Tetragonal FeRh3Al4 from first principles

This crystal was built from FeCo3Al4 (P4/mmm) by replacing Co by Rh.

Structure relaxed by r2SCAN in our DFT code. Also run on that structure: PBEsol+SOC (VASP). Relaxed separately: the hybrid HSE12s (our DFT code) and PBEsol (our DFT code).

Computing times, on virtual CPUs of a shared AMD EPYC server
Method | k-points | One run
r2SCAN (our DFT code) | 12×12×3 | 77 s on 1 CPU
r2SCAN (VASP) | 12×12×3 | not given
PBEsol (our DFT code) | 12×12×3 | 45 s on 1 CPU
PBEsol+SOC (VASP) | 12×12×3 | not given
rMS-RPBEl (VASP) | 12×12×3 | not given
LAK (VASP) | 12×12×3 | not given
HSE12s (our DFT code) | 10×10×3 | 59 s on 6 CPUs
RPA@PBEsol (VASP) | n/a | not given
One run is the wall time to compute the 8-atom cell from scratch, at fixed geometry with those k-points, plus any analysis of its bands, orbitals and charges, which differs between methods. The RPA's time for a cell covers about twenty starts of its program, on the primitive cell and several k-meshes, which count as one run.

r2SCAN tends to overstate a metal's moments. HSE12s tends to make a metal's bands too wide and its moments too large, so a GGA is often nearer to measurement. HSE12s is a refit of the screened hybrid HSE06, with more exact exchange of half the range. The density of states is a broadened average over interpolated bands, and can be 20% or more from the value at the Fermi level itself. The spins were started parallel, and another order may lie lower.

The crystal is tetragonal (P4/mmm). Its primitive cell in POSCAR format:
FeRh3Al4
1.0
2.9434 0 0
0 2.9434 0
0 0 11.7808
Al Fe Rh
4 1 3
Direct
0.5 0.5 0.1133
0.5 0.5 0.8867
0.5 0.5 0.3712
0.5 0.5 0.6288
0 0 0
0 0 0.5
0 0 0.2462
0 0 0.7538

Formation energy (eV/atom): r2SCAN gives −0.925, PBEsol gives −0.921
Spin moment per atom (μB): r2SCAN gives 0.03, HSE12s gives 0.04, PBEsol gives 0.02, PBEsol+SOC gives 0.01
Volume per atom (Å³): r2SCAN gives 12.76, HSE12s gives 12.58, PBEsol gives 12.69
Bulk modulus (GPa): HSE12s gives 208, PBEsol gives 208
Density of states at E_F (states/eV per atom): r2SCAN gives 0.22, HSE12s gives 0.11, PBEsol gives 0.39, PBEsol+SOC gives 0.39
Shear modulus (GPa): HSE12s gives 137, PBEsol gives 122
Debye temperature from elasticity (K): HSE12s gives 594, PBEsol gives 563
Highest phonon at Γ (cm⁻¹): r2SCAN gives 417, HSE12s gives 439, PBEsol gives 418

It has no band gap in r2SCAN, and the states at the Fermi level are mainly Fe d and Rh d. It has none in HSE12s either. The hybrid HSE06 in our DFT code has no result, as its electronic state failed the program's own checks.

At 0 K, r2SCAN finds no imaginary vibration at the zone centre. The RPA's numerical error is about 5 meV per atom in a crystal with a clear gap and 15 in one without (40 in a magnetic metal), or at times three times that, so it doesn't resolve smaller differences. Its formation energies count from magnetic elements whose own energies can be 0.1 to 0.2 eV per atom off. In RPA@PBEsol (VASP), at the r2SCAN geometry and so with some strain energy, this crystal's formation energy from the elements is −0.898 eV/atom.